Pb8Te3SeS4 (Pm)

Pb8Te3SeS4 was derived from PbS (Pnma) by making a 2 + 2 superlattice of S and Se (111) planes, then replacing 75% of the Se by Te in an ordered pattern.

How was it computed?
HSE06: hybrid DFT (VASP), gave the structure
r2SCAN: meta-GGA DFT (VASP), relaxed for itself

Computing times, on virtual CPUs of a shared Intel Xeon server
Method | k-points | One run
HSE06 (VASP) | 4×2×1 | 6.9 min on 16 CPUs
r2SCAN (VASP) | 6×4×2 | 3.5 min on 8 CPUs
TPSS (VASP) | 6×4×2 | 13 min on 1 CPU
PBEsol0 (VASP) | 3×2×1 | 2.3 min on 12 CPUs
One run is the wall time to compute the 16-atom cell from scratch, at fixed geometry with those k-points, plus any analysis of its bands, orbitals and charges, which differs between methods. Semilocal runs correct the energies, forces and stresses of HSE06 (VASP) for a coarse k-mesh, and a single run's time leaves them out.

Spin-orbit coupling is left out of the properties listed below, though the crystal holds Pb and Te. The formation energy's elemental references include the S8 molecule. The HSE06 k-mesh is coarse, which can put its gap about 0.05 eV off.

What does the calculation predict?
Property | Method and value
Band gap (eV) | HSE06 gives 0.80, r2SCAN gives 0.69
Formation energy (eV/atom) | HSE06 gives −0.505, r2SCAN gives −0.592
Volume per atom (Å³) | HSE06 gives 29.75, r2SCAN gives 29.92

In HSE06 the gap is nearly direct in this ordered cell; the valence edge is mainly Te p and Pb s. HLE16 in the program VASP disagrees on the band gap, giving 1.41 eV. The hybrid PBEsol0 in the program VASP disagrees on the band gap, giving 1.36 eV.

What is known of its stability?
At 0 K, the machine-learned potential PET-OMat-S finds no imaginary vibration in a supercell of 32 atoms. Its HSE06 energy of mixing from Pb2SeS and Pb2TeS in the R-3m structure is +4 meV/atom.

Where are the atoms?
Monoclinic, Pm (No. 6), with a = 7.582 Å, b = 4.379 Å, c = 14.551 Å, β = 99.9°
Se 1b (0.741, 1/2, 0.9848)
Te 1a (0.245, 0, 0.9887), 1a (0.001, 0, 0.2613), 1b (0.500, 1/2, 0.2527)
S 1b (0.992, 1/2, 0.7415), 1a (0.495, 0, 0.7395), 1b (0.249, 1/2, 0.5085), 1a (0.752, 0, 0.5110)
Pb 1a (0.631, 0, 0.1172), 1b (0.120, 1/2, 0.1238), 1b (0.383, 1/2, 0.8565), 1a (0.861, 0, 0.8596), 1a (0.126, 0, 0.6293), 1b (0.634, 1/2, 0.6275), 1b (0.886, 1/2, 0.4001), 1a (0.384, 0, 0.3980)